Relaxed structures: Cu3Zn

Films of Cu3Zn with (110) faces were cut to different thicknesses. Each has the bulk's composition, and bare surfaces. Indices refer to the conventional cell of the ordered crystal (Pmmm). On the cubic axes of the simpler crystal in which Cu and Zn aren't told apart, (110) is of the type {111}. The in-plane lattice was held at the bulk's, and all atoms relaxed.

Cu3Zn (Pmmm), relaxed in PBEsol (VASP):
{"group": "Pmmm", "cell": {"a": 2.582, "b": 3.593, "c": 5.105}, "sites": [["Cu", "1h", 0.5, 0.5, 0.5], ["Cu", "2q", 0, 0, 0.2543], ["Zn", "1f", 0.5, 0.5, 0]]}

The (110) surface of Cu3Zn (Pmmm), 4.2 Å film, relaxed in PBEsol (VASP):
8
Lattice="5.105 0 0 0 4.4246 0 0 0 15.0957" pbc="T T F"
Zn 0 0.709 6.369
Cu 2.552 0.698 6.536
Cu 1.277 2.922 6.557
Cu 3.828 2.922 6.557
Cu 1.277 1.411 8.538
Cu 3.828 1.411 8.538
Cu 2.552 3.635 8.56
Zn 0 3.624 8.727

The (110) surface of Cu3Zn (Pmmm), 6.3 Å film, relaxed in PBEsol (VASP):
12
Lattice="5.105 0 0 0 4.4246 0 0 0 17.1915" pbc="T T F"
Zn 0 0.702 6.332
Cu 1.279 2.898 6.541
Cu 3.826 2.898 6.541
Cu 2.552 0.683 6.555
Cu 1.279 1.414 8.596
Cu 3.826 1.414 8.596
Zn 0 3.626 8.596
Cu 2.552 3.626 8.596
Cu 2.552 2.144 10.637
Cu 1.279 4.354 10.651
Cu 3.826 4.354 10.651
Zn 0 2.125 10.859

The (110) surface of Cu3Zn (Pmmm), 8.4 Å film, relaxed in PBEsol (VASP):
16
Lattice="5.105 0 0 0 4.4246 0 0 0 19.2872" pbc="T T F"
Zn 0 0.705 6.339
Cu 2.552 0.682 6.547
Cu 1.283 2.899 6.544
Cu 3.822 2.899 6.544
Cu 1.29 1.416 8.594
Cu 3.815 1.416 8.594
Zn 0 3.648 8.595
Cu 2.552 3.625 8.606
Zn 0 2.098 10.692
Cu 2.552 2.121 10.681
Cu 1.29 4.33 10.693
Cu 3.815 4.33 10.693
Cu 2.552 0.64 12.74
Cu 1.283 2.847 12.744
Cu 3.822 2.847 12.744
Zn 0 0.617 12.948
